Orthorhombic Nb3V2CN4 from first principles

The starting structure is that of NbN (P-6m2), with 2/5 of the Nb replaced by V and 1/5 of the N replaced by C in one ordered arrangement.

Method
The geometry is from r2SCAN (VASP, 520 eV cutoff) under symmetry constraints. Values from the machine-learned potential PET-MAD-S 1.6 follow a separate relaxation.

Computing times, on virtual CPUs of a shared server
Method | k-points | One run
r2SCAN (VASP) | 11×10×10 | not given
r2SCAN (GPAW) | 11×10×10 | 44 min on 8 CPUs
MS2 (VASP) | 11×10×10 | not given
PET-MAD-S 1.6 | n/a | under 1 s on 1 CPU
One run is the wall time to compute the 10-atom cell from scratch, at fixed geometry with those k-points, plus any analysis of its bands, orbitals and charges, which differs between methods.

The density of states is a broadened average over interpolated bands, and can be 20% or more from the value at the Fermi level itself. The formation energy's elemental references include diamond-cubic C.

Properties
Method | Formation energy (eV/atom) | Volume per atom (Å³) | Bulk modulus (GPa) | Density of states at E_F (states/eV per atom)
r2SCAN | −1.100 | 10.09 | n/a | 0.41
PET-MAD-S 1.6 | −1.139 | 10.12 | 266 | n/a

It has no band gap in r2SCAN, and the states at the Fermi level are mainly V d and Nb d.

Stability
At 0 K, PET-MAD-S 1.6 finds no imaginary vibration in a supercell of 40 atoms.

Structure
The crystal is orthorhombic, Amm2 (No. 38), with a = 2.791 Å, b = 2.901 Å, c = 24.934 Å. Its sites are C 2a (0, 0, 0.1350); N 2a (0, 0, 0.9365), 2a (0, 0, 0.3341), 2a (0, 0, 0.7312), 2a (0, 0, 0.5303); V 2b (1/2, 0, 0.4670), 2b (1/2, 0, 0.6653); Nb 2b (1/2, 0, 0.8694), 2b (1/2, 0, 0.2650), 2b (1/2, 0, 0.0662).